MgHfOs2C4 (P4mm)

MgHfOs2C4 was built from MgTiOs2C4 (P4mm; itself made from ScCoC2 by substitution) by replacing Ti by Hf.

Method
We optimised the atoms and lattice with plane-wave PBE in GPAW, keeping the symmetry. For comparison we relaxed it with the machine-learned potential PET-OMat-S.

Computing times, on virtual CPUs of a shared server
Method | k-points | One run
PBE (GPAW) | 10×10×5 | 2.6 min on 2 CPUs
rSCAN (VASP) | 10×10×5 | not given
PET-OMat-S | n/a | under 1 s on 1 CPU
One run is the wall time to compute the 8-atom cell from scratch, at fixed geometry with those k-points, plus any analysis of its bands, orbitals and charges, which differs between methods.

The density of states is a broadened average over interpolated bands, and can be 20% or more from the value at the Fermi level itself. The formation energy's elemental references include diamond-cubic C.

Structure
data_MgHfOs2C4
_symmetry_space_group_name_H-M 'P4mm'
_symmetry_Int_Tables_number 99
_cell_length_a 3.645
_cell_length_b 3.645
_cell_length_c 7.307
_cell_angle_alpha 90
_cell_angle_beta 90
_cell_angle_gamma 90
loop_
_atom_site_label
_atom_site_fract_x
_atom_site_fract_y
_atom_site_fract_z
C1 0 0 0.8453
C2 0.5 0.5 0.3478
C3 0.5 0.5 0.1513
C4 0 0 0.6511
Mg1 0.5 0.5 0.6397
Hf1 0 0 0.3652
Os1 0 0.5 0.9998

Properties
Formation energy (eV/atom): PBE gives 0.358, PET-OMat-S gives 0.345
Volume per atom (Å³): PBE gives 12.14, PET-OMat-S gives 12.18
Bulk modulus (GPa): PET-OMat-S gives 212
Density of states at E_F (states/eV per atom): PBE gives 0.50

It has no band gap in PBE, and the states at the Fermi level are mainly Os d.

Stability
At 0 K, PET-OMat-S finds a vibration that is very soft or unstable. In PBE it is unstable against its elements.